Relaxed structures: MgMn2Rh3

Films of MgMn2Rh3 were cut with (110) or (101) faces. Each has the bulk's composition, and bare surfaces. Indices refer to the conventional cell of the ordered crystal (P4/mmm). On the cubic axes of the simpler crystal in which Mg and Mn aren't told apart, (110) is of the type {110} and (101) is of the type {310}. The in-plane lattice was held at the bulk's, and all atoms relaxed.

The (110) surface of MgMn2Rh3 (P4/mmm), 8.5 Å film, spin-polarized, relaxed in r2SCAN:
24
Lattice="9.2007 0 0 0 4.2909 0 0 0 19.3503" pbc="T T F"
Mg 0 2.145 6.271
Mn 3.096 2.145 6.406
Mn 6.105 2.145 6.406
Rh 1.623 0 6.585
Rh 4.6 0 6.587
Rh 7.578 0 6.585
Mg 0 0 8.641
Mn 3.069 0 8.639
Mn 6.132 0 8.639
Rh 1.596 2.145 8.556
Rh 4.6 2.145 8.606
Rh 7.605 2.145 8.556
Rh 4.6 0 10.745
Mg 0 2.145 10.709
Mn 3.069 2.145 10.712
Mn 6.132 2.145 10.712
Rh 1.596 0 10.794
Rh 7.605 0 10.794
Rh 1.623 2.145 12.765
Rh 4.6 2.145 12.763
Rh 7.578 2.145 12.765
Mn 3.096 0 12.944
Mn 6.105 0 12.944
Mg 0 0 13.08

The (110) surface of MgMn2Rh3 (P4/mmm), 8.5 Å film, spin-polarized, relaxed in PBEsol:
24
Lattice="9.1863 0 0 0 4.2287 0 0 0 19.3503" pbc="T T F"
Mg 0 2.114 6.28
Mn 3.121 2.114 6.448
Mn 6.065 2.114 6.448
Rh 1.706 0 6.642
Rh 7.48 0 6.642
Rh 4.593 0 6.703
Mg 0 0 8.629
Rh 1.656 2.114 8.589
Rh 4.593 2.114 8.642
Rh 7.531 2.114 8.589
Mn 3.068 0 8.659
Mn 6.119 0 8.659
Rh 4.593 0 10.709
Mg 0 2.114 10.721
Mn 3.068 2.114 10.691
Mn 6.119 2.114 10.691
Rh 1.656 0 10.761
Rh 7.531 0 10.761
Rh 4.593 2.114 12.647
Rh 1.706 2.114 12.709
Rh 7.48 2.114 12.709
Mn 3.121 0 12.902
Mn 6.065 0 12.902
Mg 0 0 13.07

The (101) surface of MgMn2Rh3 (P4/mmm), 11.4 Å film, spin-polarized, relaxed in r2SCAN:
24
Lattice="9.6881 0 0 0 3.0342 0 0 0 23.4535" pbc="T T F"
Mn 5.781 0 6.536
Rh 1.303 1.517 6.71
Mg 8.817 0 7.23
Rh 3.893 1.517 7.464
Rh 6.849 1.517 8.265
Mn 2.046 0 8.502
Mn 4.947 0 9.319
Rh 0.113 1.517 9.265
Mg 7.823 0 10.252
Rh 3.013 1.517 10.337
Mn 1.034 0 11.22
Rh 5.846 1.517 11.258
Mn 3.983 0 12.233
Rh 8.859 1.517 12.195
Rh 2.004 1.517 13.117
Mg 6.882 0 13.202
Mn 0.07 0 14.135
Rh 4.904 1.517 14.188
Mn 2.971 0 14.952
Rh 7.856 1.517 15.188
Rh 1.124 1.517 15.99
Mg 5.888 0 16.223
Rh 3.714 1.517 16.744
Mn 8.924 0 16.918

The (101) surface of MgMn2Rh3 (P4/mmm), 11.4 Å film, spin-polarized, relaxed in PBEsol:
24
Lattice="9.6607 0 0 0 2.9901 0 0 0 23.4535" pbc="T T F"
Mn 5.73 0 6.561
Rh 1.34 1.495 6.765
Mg 8.771 0 7.256
Rh 3.943 1.495 7.562
Rh 6.774 1.495 8.321
Mn 2.05 0 8.509
Rh 0.161 1.495 9.324
Mn 4.909 0 9.351
Mg 7.792 0 10.277
Rh 2.974 1.495 10.354
Mn 1.054 0 11.22
Rh 5.744 1.495 11.244
Mn 3.949 0 12.234
Rh 8.919 1.495 12.21
Rh 2.029 1.495 13.099
Mg 6.872 0 13.177
Mn 0.094 0 14.102
Rh 4.841 1.495 14.13
Mn 2.953 0 14.944
Rh 7.889 1.495 15.133
Rh 1.059 1.495 15.891
Mg 5.892 0 16.198
Rh 3.663 1.495 16.689
Mn 8.933 0 16.893
